Relaxed structures: CuAu3Ag2In4Sn2

The Cu and Au atoms of CuAu3Ag2In4Sn2 were arranged in different patterns on the sites that they share. All patterns used one cell of 24 atoms with 8 of these sites, and the atoms and the lattice relaxed.

CuAu3Ag2In4Sn2 (Fmm2), relaxed in r2SCAN:
{"group": "Fmm2", "cell": {"a": 9.072, "b": 9.297, "c": 12.732}, "sites": [["Ag", "8c", 0, 0.2346, 0.4926], ["Au", "4a", 0, 0, 0.8789], ["Au", "8b", 0.25, 0.25, 0.1255], ["Cu", "4a", 0, 0, 0.3696], ["In", "8d", 0.2389, 0, 0.4992], ["In", "8d", 0.2458, 0, 0.2504], ["Sn", "8c", 0, 0.2448, 0.2581]]}

CuAu3Ag2In4Sn2 (Fmm2), relaxed in PBEsol:
{"group": "Fmm2", "cell": {"a": 9.01, "b": 9.244, "c": 12.612}, "sites": [["Ag", "8c", 0, 0.2348, 0.4927], ["Au", "4a", 0, 0, 0.8805], ["Au", "8b", 0.25, 0.25, 0.1249], ["Cu", "4a", 0, 0, 0.3695], ["In", "8d", 0.2375, 0, 0.499], ["In", "8d", 0.2464, 0, 0.2503], ["Sn", "8c", 0, 0.2454, 0.2581]]}

CuAu3Ag2In4Sn2 (Amm2), relaxed in PBEsol:
{"group": "Amm2", "cell": {"a": 4.643, "b": 9.054, "c": 12.517}, "sites": [["Ag", "2a", 0, 0, 0.2565], ["Ag", "2a", 0, 0, 0.731], ["Au", "2b", 0.5, 0, 0.1333], ["Au", "4d", 0, 0.2399, 0.8749], ["Cu", "2b", 0.5, 0, 0.6172], ["In", "4e", 0.5, 0.2313, 0.7485], ["In", "4e", 0.5, 0.2448, 0.5007], ["Sn", "2a", 0, 0, 0.0113], ["Sn", "2a", 0, 0, 0.5023]]}

CuAu3Ag2In4Sn2 (Pmm2), relaxed in PBEsol:
{"group": "Pmm2", "cell": {"a": 4.521, "b": 9.281, "c": 6.276}, "sites": [["Ag", "2g", 0, 0.2353, 0.5149], ["Au", "1b", 0, 0.5, 0.7464], ["Au", "2h", 0.5, 0.2477, 0.2494], ["Cu", "1a", 0, 0, 0.7544], ["In", "1c", 0.5, 0, 0.5078], ["In", "1c", 0.5, 0, 0.9912], ["In", "1d", 0.5, 0.5, 0.004], ["In", "1d", 0.5, 0.5, 0.4948], ["Sn", "2g", 0, 0.2417, 0.9864]]}
